Relaxed structures: CuF3

In a sheet of CuF3, one F atom in 24 was replaced by O or Br. All runs used one cell of 32 atoms, in which the atoms and the in-plane lattice relaxed.

A sheet of CuF3, spin-polarized, relaxed in r2SCAN+D4:
32
Lattice="4.9959 8.636 0 -9.9769 0.0085 0 0 0 15.0933" pbc="T T F"
F -7.826 0.602 6.523
F -2.838 0.598 6.523
F -5.546 2.165 6.523
F -0.557 2.161 6.523
F -2.835 3.727 6.523
F 2.154 3.723 6.523
F -5.328 4.92 6.523
F -0.34 4.916 6.523
F -3.048 6.483 6.523
F 1.94 6.479 6.523
F -0.337 8.045 6.523
F 4.651 8.041 6.523
Cu -6.235 0.725 7.547
Cu -1.247 0.721 7.547
Cu -6.232 3.605 7.547
Cu -1.244 3.601 7.547
Cu -3.737 5.043 7.547
Cu 1.251 5.039 7.547
Cu -3.735 7.923 7.547
Cu 1.254 7.919 7.547
F -4.644 0.6 8.57
F 0.344 0.595 8.57
F -6.922 2.166 8.57
F -1.933 2.162 8.57
F -4.641 3.728 8.57
F 0.347 3.724 8.57
F -2.146 4.918 8.57
F 2.842 4.913 8.57
F -4.424 6.484 8.57
F 0.565 6.48 8.57
F -2.143 8.046 8.57
F 2.845 8.042 8.57

O substituting for F in a sheet of CuF3, 1 in 24, spin-polarized, relaxed in HSE06:
32
Lattice="5.037 8.7071 0 -10.0605 0.0094 0 0 0 15.0933" pbc="T T F"
F -7.88 0.592 6.526
F -2.846 0.58 6.532
F -5.608 2.175 6.535
F -0.582 2.181 6.526
F -2.851 3.78 6.536
O 2.171 3.754 6.481
F -5.366 4.938 6.544
F -0.342 4.939 6.535
F -3.102 6.538 6.532
F 1.932 6.526 6.544
F -0.325 8.13 6.536
F 4.7 8.125 6.53
Cu -6.286 0.727 7.543
Cu -1.257 0.726 7.543
Cu -1.259 3.63 7.543
Cu -3.767 7.989 7.543
Cu -6.277 3.629 7.56
Cu -3.766 5.086 7.56
Cu 1.252 5.084 7.56
Cu 1.262 7.988 7.56
F -6.991 2.179 8.54
F 0.35 3.743 8.54
F -4.697 0.599 8.559
F 0.339 0.587 8.551
F -1.927 2.178 8.554
F -4.651 3.793 8.587
F -2.162 4.944 8.559
F 2.848 4.923 8.56
F -4.436 6.545 8.564
F 0.583 6.575 8.587
F -2.175 8.131 8.554
F 2.862 8.134 8.564

O substituting for F in a sheet of CuF3, 1 in 24, spin-polarized, relaxed in PBEsol:
32
Lattice="5.036 8.7053 0 -10.0791 0.0214 0 0 0 15.0933" pbc="T T F"
F -7.906 0.622 6.523
F -2.857 0.598 6.519
F -5.624 2.186 6.507
F -0.563 2.183 6.523
F -2.866 3.77 6.516
O 2.18 3.768 6.514
F -0.345 4.941 6.507
F -5.386 4.963 6.516
F -3.101 6.548 6.519
F 1.945 6.532 6.516
F -0.346 8.122 6.516
F 4.692 8.11 6.521
Cu -6.297 0.734 7.546
Cu -1.259 0.727 7.55
Cu -6.32 3.643 7.538
Cu -1.268 3.634 7.546
Cu 1.266 5.064 7.538
Cu -3.785 7.998 7.55
Cu -3.782 5.089 7.554
Cu 1.254 7.985 7.554
F -4.694 0.615 8.57
F 0.345 0.596 8.578
F -6.996 2.187 8.576
F -1.95 2.181 8.576
F -4.677 3.779 8.578
F 0.341 3.753 8.576
F 2.862 4.947 8.585
F -2.17 4.964 8.57
F -4.47 6.547 8.579
F 0.564 6.557 8.578
F -2.181 8.124 8.576
F 2.861 8.115 8.579

O substituting for F in a sheet of CuF3, 1 in 24, spin-polarized, relaxed in r2SCAN:
32
Lattice="5.0074 8.6559 0 -10.0105 0.0147 0 0 0 15.0933" pbc="T T F"
F -7.848 0.611 6.52
F -2.841 0.594 6.524
F -5.563 2.168 6.525
F -0.561 2.171 6.52
F -2.848 3.745 6.526
O 2.147 3.712 6.492
F -5.351 4.931 6.528
F -0.351 4.929 6.525
F -3.072 6.504 6.524
F 1.939 6.49 6.528
F -0.337 8.069 6.526
F 4.665 8.064 6.521
Cu -6.253 0.726 7.545
Cu -1.25 0.724 7.545
Cu -1.256 3.612 7.545
Cu -3.753 7.948 7.545
Cu -6.256 3.615 7.551
Cu 1.249 5.049 7.551
Cu -3.752 5.059 7.558
Cu 1.253 7.939 7.558
F -4.662 0.61 8.569
F 0.347 0.599 8.563
F -6.967 2.17 8.556
F -1.937 2.167 8.566
F 0.351 3.713 8.556
F -4.632 3.755 8.588
F -2.15 4.934 8.569
F 2.844 4.916 8.572
F -4.438 6.51 8.572
F 0.562 6.527 8.588
F -2.159 8.072 8.566
F 2.853 8.069 8.572

O substituting for F in a sheet of CuF3, 1 in 24, spin-polarized, relaxed in r2SCAN+D4:
32
Lattice="4.9955 8.6354 0 -9.9866 0.0146 0 0 0 15.0933" pbc="T T F"
F -7.831 0.613 6.519
F -2.836 0.596 6.523
F -5.546 2.163 6.525
F -0.556 2.167 6.519
F -2.843 3.733 6.525
O 2.14 3.699 6.492
F -5.341 4.922 6.528
F -0.351 4.92 6.525
F -3.061 6.488 6.523
F 1.938 6.474 6.528
F -0.338 8.046 6.525
F 4.652 8.042 6.52
Cu -6.237 0.725 7.545
Cu -1.247 0.722 7.544
Cu -1.254 3.604 7.545
Cu -3.743 7.929 7.544
Cu -6.242 3.606 7.552
Cu -3.744 5.047 7.557
Cu 1.247 5.037 7.552
Cu 1.25 7.92 7.557
F -4.649 0.612 8.57
F 0.348 0.601 8.564
F -6.954 2.165 8.557
F -1.936 2.162 8.567
F -4.62 3.743 8.588
F 0.352 3.701 8.557
F -2.143 4.925 8.57
F 2.839 4.908 8.573
F -4.431 6.495 8.573
F 0.557 6.511 8.588
F -2.152 8.049 8.567
F 2.848 8.046 8.573

Br substituting for F in a sheet of CuF3, 1 in 24, spin-polarized, relaxed in HSE06:
32
Lattice="5.0518 8.7327 0 -10.1758 0.0591 0 0 0 15.0933" pbc="T T F"
Br 2.097 3.625 5.818
F -7.916 0.595 6.541
F -0.662 2.226 6.541
F -5.368 4.971 6.538
F 1.861 6.617 6.538
F -2.871 0.611 6.585
F -5.573 2.143 6.565
F -2.933 3.818 6.608
F -0.488 5.029 6.565
F -3.163 6.608 6.585
F -0.352 8.152 6.608
F 4.732 8.179 6.554
Cu -6.299 3.634 7.501
Cu 1.166 5.143 7.501
Cu -6.33 0.734 7.59
Cu -1.265 0.747 7.573
Cu -1.332 3.67 7.59
Cu -3.826 5.151 7.619
Cu 1.249 8.043 7.619
Cu -3.846 8.068 7.573
F 2.815 4.867 8.373
F -7.041 2.218 8.511
F 0.309 3.794 8.511
F -4.752 0.613 8.626
F 0.355 0.614 8.553
F -1.939 2.191 8.602
F -4.733 3.883 8.647
F -2.224 4.978 8.626
F -4.523 6.627 8.591
F 0.602 6.624 8.647
F -2.258 8.203 8.602
F 2.875 8.175 8.591

Br substituting for F in a sheet of CuF3, 1 in 24, spin-polarized, relaxed in PBEsol:
32
Lattice="5.0536 8.7357 0 -10.1745 0.0562 0 0 0 15.0933" pbc="T T F"
Br 2.076 3.589 5.863
F -7.921 0.631 6.534
F -0.625 2.24 6.534
F -5.403 4.984 6.512
F 1.893 6.593 6.512
F 4.731 8.178 6.526
F -2.876 0.618 6.558
F -5.546 2.154 6.562
F -2.943 3.808 6.586
F -0.488 5.058 6.562
F -3.151 6.607 6.558
F -0.353 8.139 6.586
Cu -6.31 3.635 7.506
Cu 1.175 5.134 7.506
Cu -6.32 0.732 7.592
Cu -1.261 0.75 7.564
Cu -1.336 3.678 7.592
Cu -3.838 5.157 7.605
Cu 1.263 8.036 7.605
Cu -3.842 8.073 7.564
F 2.826 4.885 8.421
F -7.04 2.218 8.544
F 0.312 3.795 8.544
F -4.732 0.611 8.641
F 0.364 0.629 8.565
F -1.96 2.192 8.609
F -2.232 4.995 8.641
F -4.548 6.628 8.594
F -2.244 8.185 8.609
F 2.892 8.154 8.594
F -4.754 3.871 8.651
F 0.605 6.601 8.651

Br substituting for F in a sheet of CuF3, 1 in 24, spin-polarized, relaxed in r2SCAN:
32
Lattice="5.0236 8.684 0 -10.1192 0.0588 0 0 0 15.0933" pbc="T T F"
Br 2.077 3.59 5.803
F -7.875 0.608 6.534
F -0.643 2.219 6.534
F -5.352 4.964 6.518
F 1.876 6.578 6.518
F 4.699 8.122 6.542
F -2.868 0.623 6.58
F -5.506 2.134 6.57
F -2.93 3.78 6.603
F -0.5 5.033 6.57
F -3.126 6.567 6.58
F -0.358 8.088 6.603
Cu -6.273 3.618 7.486
Cu 1.168 5.108 7.486
Cu -6.29 0.73 7.594
Cu -1.257 0.744 7.572
Cu -1.327 3.654 7.594
Cu -3.813 5.124 7.618
Cu -3.824 8.024 7.572
Cu 1.247 7.992 7.618
F 2.814 4.864 8.388
F -7.016 2.214 8.519
F 0.322 3.764 8.519
F -4.714 0.611 8.646
F 0.364 0.63 8.56
F -1.945 2.179 8.615
F -4.731 3.844 8.644
F -2.216 4.961 8.646
F -4.523 6.59 8.599
F 0.595 6.558 8.644
F -2.237 8.143 8.615
F 2.872 8.107 8.599

Br substituting for F in a sheet of CuF3, 1 in 24, spin-polarized, relaxed in r2SCAN+D4:
32
Lattice="5.0117 8.6634 0 -10.0936 0.0577 0 0 0 15.0933" pbc="T T F"
Br 2.071 3.581 5.802
F -7.857 0.608 6.533
F -0.638 2.213 6.533
F -5.34 4.956 6.518
F 1.876 6.563 6.518
F 4.685 8.099 6.54
F -2.864 0.624 6.579
F -5.489 2.129 6.57
F -2.923 3.768 6.602
F -0.5 5.024 6.57
F -3.113 6.55 6.579
F -0.358 8.065 6.602
Cu -6.258 3.61 7.487
Cu 1.167 5.096 7.487
Cu -6.275 0.728 7.594
Cu -1.254 0.742 7.571
Cu -1.323 3.645 7.594
Cu -3.802 5.111 7.619
Cu -3.814 8.004 7.571
Cu 1.244 7.973 7.619
F 2.81 4.857 8.391
F -7.004 2.209 8.52
F 0.324 3.751 8.52
F -4.701 0.612 8.647
F 0.365 0.632 8.559
F -1.943 2.173 8.615
F -4.717 3.831 8.646
F -2.207 4.951 8.647
F 0.591 6.541 8.646
F -4.515 6.574 8.599
F -2.229 8.12 8.615
F 2.868 8.084 8.599
